Relaxed structures: Nb2SSe3

In Nb2SSe3, every S atom was replaced by O or Te. Each began in the structure of Nb2SSe3, and the atoms and the lattice relaxed within its symmetry.

Nb2SSe3 (P3m1), relaxed in rVV10 (our DFT code):
{"group": "P3m1", "cell": {"a": 3.476, "c": 12.533}, "sites": [["Nb", "1b", "1/3", "2/3", 0.0034], ["Nb", "1b", "1/3", "2/3", 0.4888], ["S", "1a", 0, 0, 0.369], ["Se", "1a", 0, 0, 0.6271], ["Se", "1c", "2/3", "1/3", 0.1396], ["Se", "1c", "2/3", "1/3", 0.8676]]}

Nb2SSe3 (P3m1), relaxed in LDA (GPAW):
{"group": "P3m1", "cell": {"a": 3.364, "c": 11.882}, "sites": [["Nb", "1b", "1/3", "2/3", 0.003], ["Nb", "1b", "1/3", "2/3", 0.4895], ["S", "1a", 0, 0, 0.3647], ["Se", "1a", 0, 0, 0.6318], ["Se", "1c", "2/3", "1/3", 0.1439], ["Se", "1c", "2/3", "1/3", 0.8627]]}

Nb2SSe3 (P3m1), relaxed in BEEF-vdW (VASP):
{"group": "P3m1", "cell": {"a": 3.451, "c": 13.222}, "sites": [["Nb", "1b", "1/3", "2/3", 0.0046], ["Nb", "1b", "1/3", "2/3", 0.488], ["S", "1a", 0, 0, 0.3751], ["Se", "1a", 0, 0, 0.6186], ["Se", "1c", "2/3", "1/3", 0.1329], ["Se", "1c", "2/3", "1/3", 0.8764]]}

Nb2SSe3 (P3m1), relaxed in HSE06+D3(BJ) (our DFT code):
{"group": "P3m1", "cell": {"a": 3.358, "c": 11.848}, "sites": [["Nb", "1b", "1/3", "2/3", 0.0025], ["Nb", "1b", "1/3", "2/3", 0.4904], ["S", "1a", 0, 0, 0.3641], ["Se", "1a", 0, 0, 0.6331], ["Se", "1c", "2/3", "1/3", 0.1439], ["Se", "1c", "2/3", "1/3", 0.8615]]}

Nb2OSe3 (P3m1), relaxed in rVV10 (our DFT code):
{"group": "P3m1", "cell": {"a": 3.371, "c": 12.117}, "sites": [["Nb", "1b", "1/3", "2/3", 0.0136], ["Nb", "1b", "1/3", "2/3", 0.4602], ["O", "1a", 0, 0, 0.3831], ["Se", "1a", 0, 0, 0.6106], ["Se", "1c", "2/3", "1/3", 0.1578], ["Se", "1c", "2/3", "1/3", 0.8703]]}

Nb2TeSe3 (P3m1), relaxed in r2SCAN+D3(BJ) (our DFT code):
{"group": "P3m1", "cell": {"a": 3.515, "c": 12.921}, "sites": [["Nb", "1b", "1/3", "2/3", 0.5154], ["Nb", "1b", "1/3", "2/3", 0.9919], ["Se", "1a", 0, 0, 0.6387], ["Se", "1c", "2/3", "1/3", 0.1184], ["Se", "1c", "2/3", "1/3", 0.8647], ["Te", "1a", 0, 0, 0.3666]]}

Nb2TeSe3 (P3m1), relaxed in rVV10 (our DFT code):
{"group": "P3m1", "cell": {"a": 3.565, "c": 13.019}, "sites": [["Nb", "1b", "1/3", "2/3", 0.515], ["Nb", "1b", "1/3", "2/3", 0.9923], ["Se", "1a", 0, 0, 0.6399], ["Se", "1c", "2/3", "1/3", 0.1202], ["Se", "1c", "2/3", "1/3", 0.8636], ["Te", "1a", 0, 0, 0.3646]]}

Nb2TeSe3 (P3m1), relaxed in LDA (GPAW):
{"group": "P3m1", "cell": {"a": 3.443, "c": 12.348}, "sites": [["Nb", "1b", "1/3", "2/3", 0.5139], ["Nb", "1b", "1/3", "2/3", 0.9933], ["Se", "1a", 0, 0, 0.6438], ["Se", "1c", "2/3", "1/3", 0.1253], ["Se", "1c", "2/3", "1/3", 0.8602], ["Te", "1a", 0, 0, 0.3591]]}

Nb2TeSe3 (P3m1), relaxed in BEEF-vdW (VASP):
{"group": "P3m1", "cell": {"a": 3.539, "c": 13.467}, "sites": [["Nb", "1b", "1/3", "2/3", 0.5157], ["Nb", "1b", "1/3", "2/3", 0.9911], ["Se", "1a", 0, 0, 0.6358], ["Se", "1c", "2/3", "1/3", 0.1144], ["Se", "1c", "2/3", "1/3", 0.8674], ["Te", "1a", 0, 0, 0.3711]]}

Nb2TeSe3 (P3m1), relaxed in HSE06+D3(BJ) (our DFT code):
{"group": "P3m1", "cell": {"a": 3.434, "c": 12.247}, "sites": [["Nb", "1b", "1/3", "2/3", 0.513], ["Nb", "1b", "1/3", "2/3", 0.9942], ["Se", "1a", 0, 0, 0.6446], ["Se", "1c", "2/3", "1/3", 0.1274], ["Se", "1c", "2/3", "1/3", 0.8594], ["Te", "1a", 0, 0, 0.3571]]}
